Relaxed structures: RuRhAl2

In RuRhAl2 at 12 GPa, every Ru atom was replaced by Co, Ni, Cu or Pt. Each began in the structure of RuRhAl2, and the atoms and the lattice relaxed at 12 GPa within its symmetry.

RuRhAl2 (P4/mmm), at 12 GPa, relaxed in PBEsol (VASP):
{"group": "P4/mmm", "cell": {"a": 2.922, "c": 5.856}, "sites": [["Al", "2g", 0, 0, 0.2453], ["Rh", "1d", 0.5, 0.5, 0.5], ["Ru", "1c", 0.5, 0.5, 0]]}

CoRhAl2 (P4/mmm), at 12 GPa, spin-polarized, relaxed in PBEsol (VASP):
{"group": "P4/mmm", "cell": {"a": 2.858, "c": 5.681}, "sites": [["Al", "2g", 0, 0, 0.2359], ["Co", "1c", 0.5, 0.5, 0], ["Rh", "1d", 0.5, 0.5, 0.5]]}

NiRhAl2 (P4/mmm), at 12 GPa, relaxed in PBEsol (VASP):
{"group": "P4/mmm", "cell": {"a": 2.88, "c": 5.692}, "sites": [["Al", "2g", 0, 0, 0.2381], ["Ni", "1c", 0.5, 0.5, 0], ["Rh", "1d", 0.5, 0.5, 0.5]]}

CuRhAl2 (P4/mmm), at 12 GPa, relaxed in PBEsol (VASP):
{"group": "P4/mmm", "cell": {"a": 2.906, "c": 5.808}, "sites": [["Al", "2g", 0, 0, 0.2467], ["Cu", "1c", 0.5, 0.5, 0], ["Rh", "1d", 0.5, 0.5, 0.5]]}

PtRhAl2 (P4/mmm), at 12 GPa, relaxed in PBEsol (VASP):
{"group": "P4/mmm", "cell": {"a": 3.034, "c": 5.668}, "sites": [["Al", "2g", 0, 0, 0.2566], ["Pt", "1c", 0.5, 0.5, 0], ["Rh", "1d", 0.5, 0.5, 0.5]]}
